Relaxed structures: Cd2TeSe

Biaxial strain was applied to Cd2TeSe in the (110) plane. Positive strain is tensile. Indices refer to the conventional cell of the ordered crystal (P-4m2). On the cubic axes of the simpler crystal in which Te and Se aren't told apart, (110) is of the type {100}. The atoms and the rest of the lattice relaxed, so that the only stress is the imposed one.

Cd2TeSe (P-4m2), -1.2% biaxial strain in the (110) plane, relaxed in r2SCAN (our DFT code):
{"group": "C222", "cell": {"a": 6.28, "b": 6.462, "c": 6.248}, "sites": [["Cd", "4k", 0.25, 0.25, 0.7682], ["Se", "2a", 0, 0, 0], ["Te", "2c", 0, 0.5, 0.5]]}

Cd2TeSe (P-4m2), -1.2% biaxial strain in the (110) plane, relaxed in PBEsol (VASP):
{"group": "C222", "cell": {"a": 6.229, "b": 6.408, "c": 6.193}, "sites": [["Cd", "4k", 0.25, 0.25, 0.7676], ["Se", "2a", 0, 0, 0], ["Te", "2c", 0, 0.5, 0.5]]}

Cd2TeSe (P-4m2), -2.4% biaxial strain in the (110) plane, relaxed in r2SCAN (our DFT code):
{"group": "C222", "cell": {"a": 6.204, "b": 6.564, "c": 6.173}, "sites": [["Cd", "4k", 0.25, 0.25, 0.7685], ["Se", "2a", 0, 0, 0], ["Te", "2c", 0, 0.5, 0.5]]}

Cd2TeSe (P-4m2), -2.4% biaxial strain in the (110) plane, relaxed in PBEsol (VASP):
{"group": "C222", "cell": {"a": 6.153, "b": 6.51, "c": 6.118}, "sites": [["Cd", "4k", 0.25, 0.25, 0.7679], ["Se", "2a", 0, 0, 0], ["Te", "2c", 0, 0.5, 0.5]]}

Cd2TeSe (P-4m2), -3.6% biaxial strain in the (110) plane, relaxed in r2SCAN (our DFT code):
{"group": "C222", "cell": {"a": 6.128, "b": 6.664, "c": 6.097}, "sites": [["Cd", "4k", 0.25, 0.25, 0.7688], ["Se", "2a", 0, 0, 0], ["Te", "2c", 0, 0.5, 0.5]]}

Cd2TeSe (P-4m2), -3.6% biaxial strain in the (110) plane, relaxed in PBEsol (VASP):
{"group": "C222", "cell": {"a": 6.077, "b": 6.611, "c": 6.043}, "sites": [["Cd", "4k", 0.25, 0.25, 0.7681], ["Se", "2a", 0, 0, 0], ["Te", "2c", 0, 0.5, 0.5]]}

Cd2TeSe (P-4m2), -3.6% biaxial strain in the (110) plane, other dimensions held, relaxed in r2SCAN (our DFT code):
{"group": "C222", "cell": {"a": 6.128, "b": 6.357, "c": 6.097}, "sites": [["Cd", "4k", 0.25, 0.25, 0.769], ["Se", "2a", 0, 0, 0], ["Te", "2c", 0, 0.5, 0.5]]}

Cd2TeSe (P-4m2), -3.6% biaxial strain in the (110) plane, other dimensions held, relaxed in PBEsol (VASP):
{"group": "C222", "cell": {"a": 6.077, "b": 6.304, "c": 6.043}, "sites": [["Cd", "4k", 0.25, 0.25, 0.7684], ["Se", "2a", 0, 0, 0], ["Te", "2c", 0, 0.5, 0.5]]}
